Crystal record: Ti4NiPt (P4/mmm)

This crystal was built from Ti2Ni (I4/mmm) by making a 1 + 1 superlattice of Ni and Pt (001) planes.

Method
Structure relaxed by r2SCAN in our DFT code. Also run on that structure: RPA@r2SCAN (VASP). Relaxed separately: the hybrid HSE06 (our DFT code) and PBEsol (our DFT code).

Computing times, on virtual CPUs of a shared AMD EPYC server
Method | k-points | One run
r2SCAN (our DFT code) | 13×13×4 | 45 s on 1 CPU
r2SCAN (VASP) | 13×13×4 | not given
PBEsol (our DFT code) | 13×13×4 | 30 s on 1 CPU
LAK (VASP) | 13×13×4 | not given
HSE06 (our DFT code) | 12×12×4 | 62 s on 6 CPUs
RPA@r2SCAN (VASP) | n/a | not given
One run is the wall time to compute the 6-atom cell from scratch, at fixed geometry with those k-points, plus any analysis of its bands, orbitals and charges, which differs between methods. The RPA's time for a cell covers about twenty starts of its program, on the primitive cell and several k-meshes, which count as one run.

The properties listed below are for a state with no moment on Ni. The RPA's numerical error is about 5 meV per atom in a crystal with a clear gap and 15 in one without, or at times three times that, so it doesn't resolve smaller differences. Its formation energies count from magnetic elements whose own energies can be 0.1 to 0.2 eV per atom off. HSE06 tends to make a metal's bands too wide and its moments too large, so a GGA is often nearer to measurement. The density of states is a broadened average over interpolated bands, and can be 20% or more from the value at the Fermi level itself.

Structure
{"space_group": "P4/mmm (No. 123)", "abc_angstrom": [3.071, 3.071, 9.667], "angles": [90, 90, 90], "sites": [["Ti", "2g", 0, 0, 0.347], ["Ti", "2h", 0.5, 0.5, 0.1686], ["Pt", "1a", 0, 0, 0], ["Ni", "1d", 0.5, 0.5, 0.5]]}

Stability
At 0 K, PBEsol finds no imaginary vibration at the zone centre.

Properties
Formation energy (eV/atom): r2SCAN gives −0.519, HSE06 gives −0.520, PBEsol gives −0.504, RPA@r2SCAN gives −0.477
Volume per atom (Å³): r2SCAN gives 15.20, HSE06 gives 15.11, PBEsol gives 14.86
Bulk modulus (GPa): PBEsol gives 164
Density of states within 0.4 eV of E_F (states/eV per atom): r2SCAN gives 0.73, HSE06 gives 0.51, PBEsol gives 0.81
Shear modulus (GPa): PBEsol gives 69
Debye temperature from elasticity (K): PBEsol gives 390

It has no band gap in r2SCAN. It has none in HSE06 either. The force field EAM has no result, as it relaxes the crystal to another structure.